Mo3VSe3Te5 (P3m1)

The starting structure is that of MoTe2 (P6_3/mmc), with 1/4 of the Mo replaced by V and 3/8 of the Te replaced by Se in one ordered arrangement.

Structure relaxed by r2SCAN+rVV10 in the program VASP. Relaxed separately: rev-vdW-DF2 (VASP).

Computing times, on virtual CPUs of a shared Intel Xeon server
Method | k-points | One run
r2SCAN+rVV10 (VASP) | 11×11×1 | not given
rev-vdW-DF2 (VASP) | 11×11×1 | not given
MS1 (VASP) | 11×11×1 | not given
PBEsol+DMFT (w2dynamics) | 12×12×1 | 17 min on 16 CPUs
One run is the wall time to compute the 12-atom cell from scratch, at fixed geometry with those k-points, plus any analysis of its bands, orbitals and charges, which differs between methods. DMFT's k-points and times are for primitive cells, which can have fewer atoms, and one run covers its bands and all the iterations of its loop.

r2SCAN+rVV10 tends to overstate a metal's moments. The density of states is a broadened average over interpolated bands, and can be 20% or more from the value at the Fermi level itself. The spins were started parallel, and another order may lie lower.

data_Mo3VSe3Te5
_symmetry_space_group_name_H-M 'P3m1'
_symmetry_Int_Tables_number 156
_cell_length_a 3.47
_cell_length_b 3.47
_cell_length_c 27.436
_cell_angle_alpha 90
_cell_angle_beta 90
_cell_angle_gamma 120
loop_
_atom_site_label
_atom_site_fract_x
_atom_site_fract_y
_atom_site_fract_z
V1 0.3333 0.6667 0.11
Se1 0.6667 0.3333 0.056
Se2 0.6667 0.3333 0.6937
Se3 0.3333 0.6667 0.9409
Mo1 0.6667 0.3333 0.3731
Mo2 0.3333 0.6667 0.6357
Mo3 0.6667 0.3333 0.8831
Te1 0.3333 0.6667 0.3065
Te2 0.6667 0.3333 0.1765
Te3 0.3333 0.6667 0.4396
Te4 0.3333 0.6667 0.816
Te5 0.6667 0.3333 0.5687

Property | r2SCAN+rVV10 | rev-vdW-DF2
Formation energy (eV/atom) | −0.474 | −0.408
Spin moment per atom (μB) | 0.08 | 0.07
Volume per atom (Å³) | 23.85 | 23.42
Density of states within 0.4 eV of E_F (states/eV per atom) | 0.13 | 0.21

It has no band gap in r2SCAN+rVV10, and the states at the Fermi level are mainly V d. The hybrid HSE06 in the program VASP has no result, as it failed a test of convergence. Dynamical mean-field theory (PBEsol+DMFT in w2dynamics; U = 3.2 eV and J = 0.53 eV on Mo d; U = 4.9 eV and J = 0.64 eV on V d; a static U of 3 eV on Se p and 2 eV on Te p) describes the paramagnet at 600 K. Such results depend on U and J, and some true Mott insulators stay metals. The paramagnet is a metal whose quasiparticles are damped, so its mass enhancement is rough. It has a mass enhancement of 1.7 and unscreened d moments of up to 0.7 μB.